Relaxed structures from a DFT study of Al on Pb's site in Pb2ZrTiO6 (R3m)

They can include metastable forms and reference structures, such as a clean host or a free molecule. Learned potentials proposed many of the starting structures, and made any amorphous part.

A periodic cell (AlO36Pb11Ti6Zr6, atomic moments summing to 0.4 μB), relaxed in r2SCAN:
60
Lattice="5.7339 -6.621 -4.7477 -2.867 8.2762 -4.7477 5.7339 6.621 4.7477" pbc="T T T"
O 4.203 2.446 -7.641
Ti 2.859 1.64 -6.239
O 2.838 3.338 -5.366
O 5.76 -1.675 -5.306
O 4.314 0.826 -5.34
O 4.29 5.828 -5.321
O 7.167 5.815 -5.314
O 1.429 5.86 -5.296
Pb 5.743 3.302 -4.768
Pb 2.899 8.197 -4.785
Zr 5.694 0.03 -3.878
Zr 2.876 4.892 -3.878
Zr 8.602 4.981 -3.872
O 4.233 -0.957 -2.892
O 7.249 -0.854 -2.88
O 5.845 1.78 -2.896
O 4.436 4.125 -2.892
O 1.289 4.157 -2.887
O 2.881 6.688 -2.89
O 8.599 6.734 -2.878
O 1.514 9.014 -2.868
O 4.223 9.021 -2.854
O 7.24 9.037 -2.876
O 7.086 4.123 -2.84
Pb 5.7 6.58 -2.456
Pb 5.704 -3.258 -2.448
Pb 8.591 1.653 -2.449
Pb 0.063 6.556 -2.441
Al 2.866 1.67 -1.768
Ti 2.885 -1.643 -1.535
Ti 8.595 -1.641 -1.517
Ti -0.005 3.31 -1.529
Ti 5.739 3.311 -1.518
Ti 2.883 8.287 -1.501
O 2.857 0.128 -0.728
O 1.535 2.421 -0.718
O 4.198 2.413 -0.717
O 8.586 0.018 -0.575
O 5.682 4.939 -0.552
O 1.458 7.405 -0.574
O 4.283 7.408 -0.562
O 7.161 7.418 -0.585
O 7.144 2.513 -0.527
O 10.071 2.493 -0.524
O 2.873 9.909 -0.531
O 4.318 12.44 -0.546
Pb 8.602 4.968 -0.069
Pb 2.876 5.073 -0.062
Pb 11.445 0.011 -0.023
Pb 5.74 9.943 -0.044
Zr 8.597 1.643 0.882
Zr 5.776 6.661 0.875
Zr 2.881 1.666 0.986
O 2.863 3.424 1.88
O 8.608 3.386 1.92
O 7.196 5.622 1.864
O 4.231 5.751 1.876
O 5.642 8.405 1.855
O 4.37 10.732 1.912
Pb 5.789 3.456 2.295

A periodic cell (AlO36Pb11Ti6Zr6, charge +1), relaxed in r2SCAN:
60
Lattice="5.7339 -6.621 -4.7477 -2.867 8.2762 -4.7477 5.7339 6.621 4.7477" pbc="T T T"
O 4.182 2.065 -8.066
Ti 2.708 1.597 -6.284
O 4.314 0.727 -5.425
O 3.127 3.316 -5.34
O 1.3 5.732 -5.258
O 4.145 5.929 -5.282
O 6.943 5.724 -5.224
O 5.873 -1.868 -5.146
O 1.469 1.017 -4.986
O -1.604 6.398 -4.919
Pb 5.615 3.306 -4.809
Zr 5.692 -0.007 -3.956
Zr 8.513 5.073 -3.96
Zr 2.771 4.916 -3.896
O 4.104 -0.926 -2.892
O 4.407 4.241 -2.878
O 4.134 9.141 -2.887
O 7.085 -0.852 -2.775
O 5.531 1.737 -2.84
O 1.409 3.895 -2.753
O 7.117 4.018 -2.758
O 2.806 6.727 -2.829
O -1.414 4.403 -2.685
Pb -0.193 6.615 -2.701
O 1.451 9.188 -2.669
Pb 2.941 1.678 -2.56
O 7.137 9.149 -2.62
Pb 5.885 -3.26 -2.519
Pb 8.595 1.62 -2.547
Pb 5.626 6.487 -2.535
O 8.212 6.573 -2.533
O 1.195 -0.462 -2.246
Ti 2.985 -1.703 -1.635
Ti 8.575 -1.613 -1.485
Ti -0.018 3.214 -1.525
Ti 5.736 3.324 -1.492
Ti 2.83 8.2 -1.528
O 1.125 1.889 -0.679
O 9.818 2.621 -0.558
Pb 8.692 4.928 -0.625
O 4.327 7.494 -0.587
O 3.037 0.044 -0.543
O 8.481 0.029 -0.505
O 4.118 2.672 -0.533
O 5.776 5.039 -0.5
O 3.058 10.04 -0.519
Al 1.197 -0.028 -0.417
O 6.96 2.465 -0.431
O 1.515 7.483 -0.405
Pb 5.92 -0.067 -0.188
Pb 5.582 9.731 -0.206
Pb 2.796 5.011 -0.086
Zr 8.668 1.641 0.868
Zr 2.951 1.675 0.889
Zr 5.698 6.602 0.946
O 5.287 8.468 1.793
O 2.563 3.381 1.897
O 4.041 5.779 1.87
O 8.253 3.42 2.046
Pb 5.846 3.033 2.127

A periodic cell (AlO36Pb11Ti6Zr6, charge +1), relaxed in r2SCAN:
60
Lattice="5.7339 -6.621 -4.7477 -2.867 8.2762 -4.7477 5.7339 6.621 4.7477" pbc="T T T"
Al 3.28 2.141 -8.732
O 3.096 0.429 -8.167
O 1.815 2.598 -7.788
O 4.426 2.436 -7.375
Ti 2.835 1.669 -6.1
O 4.194 0.586 -5.369
O 7.036 5.62 -5.323
O 4.236 5.704 -5.319
O 1.315 5.626 -5.211
O 5.825 -1.866 -5.082
O 2.913 3.124 -5.027
Pb 5.617 3.515 -4.901
Zr 8.541 5.1 -4.002
Zr 5.634 0.05 -3.883
Zr 2.769 4.95 -3.857
O 5.725 1.814 -2.927
O -1.223 4.345 -2.85
O 4.518 4.28 -2.862
O 2.928 6.73 -2.883
O 7.141 -0.813 -2.785
O 1.603 9.151 -2.791
O 4.23 -0.895 -2.716
O 7.277 4.127 -2.727
O 4.371 9.056 -2.748
Pb 5.846 -3.027 -2.599
Pb 8.326 1.841 -2.615
Pb 5.491 6.638 -2.55
Pb -0.105 6.778 -2.64
Pb 2.477 1.662 -2.457
O 1.597 3.965 -2.477
Ti -0.192 3.37 -1.592
Ti 2.88 -1.625 -1.462
Ti 8.628 -1.612 -1.544
Ti 5.646 3.345 -1.528
Ti 2.81 8.304 -1.493
O 9.811 2.576 -0.731
O 4.314 12.179 -0.707
O 4.14 2.539 -0.646
O 4.267 7.332 -0.582
O 1.432 7.391 -0.555
O 7.148 7.389 -0.647
O 7.008 2.336 -0.541
O 8.457 -0.116 -0.439
O 5.782 4.876 -0.429
O 2.981 9.812 -0.36
O 2.796 -0.22 -0.272
O 1.042 1.793 -0.307
Pb 5.487 9.992 -0.282
Pb 2.659 5.084 -0.197
Pb 5.932 0.014 -0.132
Pb 8.45 4.959 -0.106
Zr 8.677 1.64 0.781
Zr 3.007 1.725 0.87
Zr 5.616 6.639 0.892
O 8.501 3.399 1.774
O 2.674 3.454 1.793
O 5.743 8.458 1.788
O 7.193 5.777 1.935
O 4.191 5.741 1.983
Pb 5.963 3.457 2.081

A periodic cell (AlO36Pb11Ti6Zr6, atomic moments summing to 0.4 μB), relaxed in r2SCAN:
60
Lattice="5.7339 -6.621 -4.7477 -2.867 8.2762 -4.7477 5.7339 6.621 4.7477" pbc="T T T"
O 1.644 2.58 -7.652
O 4.297 2.383 -7.4
Ti 2.944 1.687 -6.177
O 7.211 5.581 -5.399
O 5.799 -1.654 -5.258
O 1.539 5.779 -5.33
O 4.214 0.692 -5.24
O 2.821 3.236 -5.162
O 4.442 5.783 -5.216
Pb 3.078 -1.542 -4.819
Pb 0.117 3.368 -4.812
Pb 5.88 3.369 -4.845
Al 7.971 8.178 -4.285
Zr 8.68 5 -3.959
Zr 2.95 4.997 -3.892
Zr 5.897 0.014 -3.835
O 8.363 6.859 -3.097
O 4.379 -0.95 -2.862
O 5.677 1.762 -2.851
O 7.082 4.143 -2.862
O 1.302 4.193 -2.883
O 1.557 9.175 -2.863
O 3.017 -3.234 -2.818
O 1.678 -0.844 -2.829
O 2.759 6.741 -2.844
O 4.297 9.023 -2.775
O 7.368 -0.808 -2.712
O 4.338 4.088 -2.749
Pb 5.567 -3.216 -2.529
Pb 3.098 1.74 -2.465
Pb 8.902 1.865 -2.514
Pb 5.791 6.525 -2.378
Pb 0.2 6.566 -2.44
Ti 2.847 -1.651 -1.49
Ti 8.669 -1.661 -1.492
Ti 0.094 3.309 -1.467
Ti 5.818 3.3 -1.497
Ti 2.973 8.26 -1.473
O 7.231 2.408 -0.574
O 1.549 2.558 -0.58
O 7.151 7.401 -0.595
O 1.411 7.484 -0.568
O 3.105 -0.021 -0.516
O 4.395 2.473 -0.512
O 10.096 2.531 -0.525
O 5.76 4.93 -0.495
O 4.271 7.372 -0.485
O 2.882 9.86 -0.457
O 4.478 12.339 -0.464
O 9.141 -0.159 -0.306
Pb 5.568 0.032 -0.067
Pb 3.058 4.91 -0.055
Zr 2.724 1.566 0.869
Zr 8.55 1.706 0.882
Zr 5.85 6.611 0.96
O 2.967 3.383 1.847
O 4.327 5.671 1.897
O 5.71 8.423 1.864
O 4.299 10.721 1.985
Pb 5.474 3.184 2.132

A periodic cell (AlO36Pb11Ti6Zr6, charge -1), relaxed in r2SCAN:
60
Lattice="5.7339 -6.621 -4.7477 -2.867 8.2762 -4.7477 5.7339 6.621 4.7477" pbc="T T T"
Al 2.93 1.668 -8.797
O 4.207 2.369 -7.412
Ti 2.901 1.616 -6.124
O 5.689 -1.671 -5.388
O 4.366 5.625 -5.356
O 7.12 5.616 -5.403
O 1.525 5.739 -5.401
O 4.208 0.703 -5.184
O 2.716 3.166 -5.141
Pb 3.041 -1.688 -4.867
Pb 0.047 3.334 -4.9
Pb 5.817 3.432 -4.927
Zr 2.917 4.957 -3.962
Zr 8.641 4.992 -4.023
Zr 5.848 -0.003 -3.942
O 1.226 4.217 -2.963
O 8.576 6.755 -2.975
O 1.499 9.089 -2.968
O 7.236 -1.051 -2.896
O 4.357 -1.031 -2.948
O 5.704 1.683 -2.854
O 4.311 4.004 -2.858
O 7.046 4.13 -2.924
O 2.775 6.698 -2.908
O 4.268 9.009 -2.856
O 7.324 8.963 -2.948
Pb 5.687 -3.116 -2.573
Pb 3.138 1.692 -2.578
Pb 8.851 1.763 -2.542
Pb 0.198 6.508 -2.531
Pb 5.825 6.569 -2.434
Ti 2.839 -1.733 -1.581
Ti 8.631 -1.632 -1.561
Ti 0.054 3.288 -1.581
Ti 5.817 3.281 -1.545
Ti 2.95 8.22 -1.548
O 1.543 2.628 -0.679
O 3.149 -0.077 -0.645
O 8.586 -0.085 -0.587
O 4.363 2.433 -0.586
O 7.207 2.474 -0.586
O 10.048 2.494 -0.618
O 5.682 4.917 -0.563
O 7.11 7.314 -0.602
O 1.42 7.412 -0.636
O 4.279 7.402 -0.559
O 2.805 9.87 -0.6
O 4.479 12.278 -0.513
Pb 5.606 0.023 -0.141
Pb 3 4.795 -0.126
Zr 2.656 1.477 0.704
Zr 8.625 1.594 0.798
Zr 5.811 6.55 0.93
O 2.963 3.269 1.736
O 4.214 5.68 1.846
O 5.707 8.372 1.807
O 4.253 10.614 1.848
O 8.721 3.314 1.858
O 7.364 5.689 1.853
Pb 5.404 3.049 2.061

A periodic cell (AlO36Pb11Ti6Zr6, charge -1), relaxed in r2SCAN:
60
Lattice="5.7339 -6.621 -4.7477 -2.867 8.2762 -4.7477 5.7339 6.621 4.7477" pbc="T T T"
Al 2.862 1.661 -8.764
O 4.138 2.423 -7.512
Ti 2.885 1.668 -6.079
O 5.644 -1.567 -5.346
O 4.338 5.734 -5.308
O 7.081 5.652 -5.329
O 1.534 5.887 -5.325
O 2.719 3.345 -5.212
O 4.208 0.882 -5.104
Pb 3.048 -1.644 -4.84
Pb 0.015 3.362 -4.82
Pb 5.841 3.493 -4.834
Zr 8.639 5.176 -3.99
Zr 5.852 0.048 -3.887
Zr 2.923 4.985 -3.889
O 4.293 -0.848 -2.897
O 7.129 4.102 -2.881
O 1.256 4.28 -2.862
O 2.788 6.766 -2.862
O 7.292 9.034 -2.937
O 1.518 9.163 -2.895
O 3.019 -3.21 -2.849
O 7.243 -0.981 -2.85
O 5.69 1.735 -2.769
O 4.396 4.128 -2.831
O 4.28 9.074 -2.789
O 8.528 6.794 -2.738
Pb 8.688 2.05 -2.554
Pb 5.715 -3.185 -2.451
Pb 3.152 1.539 -2.532
Pb 0.219 6.521 -2.486
Pb 5.756 6.707 -2.338
Ti 2.863 -1.689 -1.545
Ti 8.604 -1.543 -1.501
Ti 0.045 3.311 -1.508
Ti 5.767 3.373 -1.481
Ti 2.926 8.323 -1.483
O 3.097 0.031 -0.605
O 9.991 2.623 -0.575
O 1.419 7.49 -0.577
O 8.529 -0.018 -0.518
O 4.325 2.572 -0.515
O 7.183 2.567 -0.518
O 1.449 2.664 -0.512
O 5.714 5.024 -0.521
O 4.267 7.481 -0.493
O 7.067 7.518 -0.491
O 2.819 9.948 -0.531
O 4.487 12.335 -0.491
Pb 5.641 -0.004 -0.082
Pb 2.981 4.857 -0.057
Zr 2.726 1.563 0.792
Zr 8.602 1.666 0.823
Zr 5.778 6.636 1.018
O 2.951 3.33 1.823
O 4.226 5.678 1.9
O 7.341 5.784 1.917
O 5.711 8.463 1.901
O 4.256 10.715 1.856
Pb 5.414 3.179 2.134

A periodic cell (AlO78Pb25Ti13Zr13, charge -1), relaxed in r2SCAN:
130
Lattice="11.4679 -3.3105 4.7477 8.6009 1.6552 -9.4954 2.867 8.2762 9.4954" pbc="T T T"
Al 8.613 1.684 -8.818
O 9.899 2.414 -7.564
Ti 8.609 1.668 -6.119
O 7.168 0.795 -5.272
O 12.878 0.848 -5.315
O 15.741 0.84 -5.278
O 10.018 0.801 -5.239
O 8.579 3.306 -5.227
Pb 11.496 3.317 -4.768
Zr 17.268 -0.034 -3.893
Zr 8.596 4.973 -3.851
Zr 11.505 0.005 -3.849
O 18.787 -0.897 -2.865
O 15.713 -0.845 -2.858
O 17.207 1.722 -2.882
O 11.463 1.773 -2.864
O 7.048 4.14 -2.851
O 12.81 4.128 -2.867
O 12.999 -0.895 -2.837
O 5.726 1.764 -2.848
O 10.126 4.137 -2.842
Pb 8.65 1.65 -2.408
Pb 14.443 1.625 -2.44
Pb 11.471 6.582 -2.427
Ti 14.34 -1.648 -1.476
Ti 5.729 3.322 -1.484
Ti 11.489 3.314 -1.488
Ti 17.196 3.338 -1.5
O 3.007 0.002 -0.589
O 8.628 0.022 -0.561
O 14.358 0.003 -0.553
O 15.792 2.449 -0.57
O 4.297 2.498 -0.558
O 7.169 2.5 -0.555
O 10.044 2.488 -0.57
O 12.92 2.499 -0.569
O 18.636 2.478 -0.579
O 17.202 4.965 -0.565
O 12.986 7.348 -0.581
O 9.983 7.362 -0.599
O 11.492 4.972 -0.547
Pb 5.649 0.025 -0.038
Pb 11.436 0.028 -0.039
Pb 17.179 0.031 -0.019
Pb 8.624 5.017 -0.02
Pb 14.285 5.044 -0.044
Zr 2.766 1.609 0.832
Zr 8.571 1.678 0.892
Zr 14.325 1.698 0.883
Zr 11.467 6.699 0.852
O 10.124 0.81 1.848
O 11.476 8.467 1.847
O 11.452 -1.515 1.88
O 4.369 0.848 1.851
O 7.077 0.793 1.909
O 12.811 0.802 1.859
O 15.821 0.769 1.894
O 2.92 3.374 1.869
O 8.67 3.434 1.891
O 14.343 3.441 1.895
O 20.043 3.439 1.855
O 18.674 5.723 1.885
O 7.282 5.785 1.874
O 9.979 5.793 1.876
O 12.956 5.779 1.882
O 15.644 5.813 1.88
Pb 8.721 -1.678 2.311
Pb 14.342 -1.59 2.309
Pb 5.523 3.2 2.267
Pb 17.23 3.324 2.322
Pb 11.42 3.411 2.3
Pb 8.551 8.22 2.34
Pb 14.401 8.213 2.341
Ti 11.473 0.054 3.234
Ti 5.76 -0.021 3.254
Ti 8.57 4.953 3.26
Ti 14.342 4.962 3.259
Ti 20.066 4.968 3.253
O 9.973 -0.704 4.156
O 12.957 -0.68 4.167
O 5.677 1.664 4.172
O 11.443 1.707 4.164
O 17.177 1.67 4.2
O 4.282 4.142 4.193
O 18.616 4.13 4.178
O 7.179 4.152 4.199
O 10.048 4.183 4.198
O 12.899 4.165 4.197
O 15.776 4.175 4.192
O 8.577 6.633 4.183
O 14.316 6.638 4.19
O 19.948 6.624 4.174
Pb 8.655 1.598 4.697
Pb 14.306 1.604 4.714
Pb 5.775 6.612 4.707
Pb 11.515 6.645 4.728
Pb 17.283 6.594 4.725
Zr 5.757 3.298 5.612
Zr 11.47 3.343 5.624
Zr 17.18 3.298 5.643
Zr 8.625 8.288 5.646
O 7.254 2.4 6.632
O 9.973 2.388 6.617
O 12.958 2.371 6.619
O 5.803 5.048 6.614
O 17.257 5.068 6.636
O 4.43 7.365 6.618
O 7.116 7.357 6.607
O 12.842 7.402 6.648
O 15.664 2.453 6.66
O 11.52 5.06 6.673
O 10.13 7.381 6.652
Pb 8.54 5.027 7.044
Pb 11.442 0.125 7.071
Pb 14.326 5.031 7.114
Ti 14.326 1.686 8.015
Ti 5.727 6.633 7.984
Ti 11.47 6.625 8.026
O 12.89 0.826 8.925
O 7.211 5.794 8.9
O 18.644 5.797 8.948
O 14.29 3.317 8.958
O 10.063 5.798 8.968
O 12.934 5.829 8.965
O 15.785 5.78 8.958
Pb 11.464 3.341 9.467
Zr 8.601 4.98 10.373
Zr 14.356 4.97 10.457
O 12.758 4.138 11.363
O 8.531 6.746 11.378
